Crystal record: KPdS6I (P312)

KPdS6I was derived from KNiS6I (P312; itself made from NaNiO6I by substitution) by replacing Ni by Pd.

The geometry is from PBEsol (VASP, 450 eV cutoff) under symmetry constraints. Values from the machine-learned potential MACE-MPA-0 follow a separate relaxation.

Computing times, on virtual CPUs of a shared server
Method | k-points | One run
PBEsol (VASP) | 6×6×4 | 2.2 min on 1 CPU
MACE-MPA-0 | n/a | under 1 s on 1 CPU
One run is the wall time to compute the 9-atom cell from scratch, at fixed geometry with those k-points, plus any analysis of its bands, orbitals and charges, which differs between methods.

A machine-learned potential finds that this structure, once disturbed, distorts and gains at least 140 meV per atom. The density of states is a broadened average over interpolated bands, and can be 20% or more from the value at the Fermi level itself. The formation energy's elemental references include the I2 molecule and the S8 molecule.

The crystal is trigonal (P312). Its primitive cell in JSON:
{"lattice_angstrom": [[6.1237, 0.0, 0.0], [-3.0618, 5.3033, 0.0], [0.0, 0.0, 7.3866]], "species": ["S", "S", "S", "S", "S", "S", "K", "Pd", "I"], "fractional": [[0.3523, 0.0457, 0.6939], [0.9543, 0.6477, 0.3061], [0.3523, 0.3066, 0.3061], [0.6934, 0.0457, 0.3061], [0.9543, 0.3066, 0.6939], [0.6934, 0.6477, 0.6939], [0.3333, 0.6667, 0.0], [0.6667, 0.3333, 0.5], [0.0, 0.0, 0.5]]}

Property | Method and value
Formation energy (eV/atom) | PBEsol gives 0.117, MACE-MPA-0 gives 0.138
Volume per atom (Å³) | PBEsol gives 26.65, MACE-MPA-0 gives 29.54
Bulk modulus (GPa) | MACE-MPA-0 gives 18
Density of states at E_F (states/eV per atom) | PBEsol gives 0.63

It has no band gap in PBEsol, and the states at the Fermi level are mainly S p.

At 0 K, MACE-MPA-0 finds it unstable, with imaginary vibration in a supercell of 72 atoms (down to 35i cm⁻¹). In PBEsol it is unstable against its elements.